Crystal record: SbGaAlP3 (Imm2)

SbGaAlP3 was modelled from InGaAlP3 (Imm2; itself made from GaP by substitution) by replacing In by Sb.

Method
Structure relaxed by PBEsol in the program VASP. Relaxed separately: the machine-learned potential MACE-MPA-0.

Computing times, on virtual CPUs of a shared server
Method | k-points | One run
PBEsol (VASP) | 9×9×9 | 4.4 min on 2 CPUs
MACE-MPA-0 | n/a | under 1 s on 1 CPU
One run is the wall time to compute the 6-atom cell from scratch, at fixed geometry with those k-points, plus any analysis of its bands, orbitals and charges, which differs between methods.

A machine-learned potential finds that this structure, once disturbed, distorts and gains at least 102 meV per atom. The density of states is a broadened average over interpolated bands, and can be 20% or more from the value at the Fermi level itself. The formation energy's elemental references include orthorhombic P.

Structure
The crystal is orthorhombic (Imm2). Its primitive cell in POSCAR format:
SbGaAlP3
1.0
0 -3.9185 0
-3.9058 0 0
1.9529 -1.9592 -9.0568
Al P Ga Sb
1 3 1 1
Direct
0.676 0.324 0.6479
0.7501 0.7499 0.4997
0.1032 0.3968 0.7937
0.3976 0.1024 0.2047
0.3236 0.6764 0.3529
0.9995 0.0005 0.001

Properties
Formation energy (eV/atom): PBEsol gives −0.056, MACE-MPA-0 gives −0.197
Volume per atom (Å³): PBEsol gives 23.10, MACE-MPA-0 gives 23.31
Density of states at E_F (states/eV per atom): PBEsol gives 0.39

It has no band gap in PBEsol.

Stability
At 0 K, MACE-MPA-0 finds it unstable against strain.